Relaxed structures: BeAg2SiC2

In BeAg2SiC2, every Ag atom was replaced by Cu, In or Hg. Each began in the structure of BeAg2SiC2, and the atoms and the lattice relaxed within its symmetry.

BeAg2SiC2 (P-6m2), unstable to distortion according to a learned potential, relaxed in rev-vdW-DF2 (VASP):
{"group": "P-6m2", "cell": {"a": 3.094, "c": 9.293}, "sites": [["Ag", "2h", "1/3", "2/3", 0.2955], ["Be", "1b", 0, 0, 0.5], ["C", "1a", 0, 0, 0], ["C", "1f", "2/3", "1/3", 0.5], ["Si", "1e", "2/3", "1/3", 0]]}

BeIn2SiC2 (P-6m2), held on the lattice of BeAg2SiC2, relaxed in rev-vdW-DF2 (VASP):
{"group": "P-6m2", "cell": {"a": 3.094, "c": 9.295}, "sites": [["Be", "1b", 0, 0, 0.5], ["C", "1a", 0, 0, 0], ["C", "1f", "2/3", "1/3", 0.5], ["In", "2h", "1/3", "2/3", 0.2932], ["Si", "1e", "2/3", "1/3", 0]]}
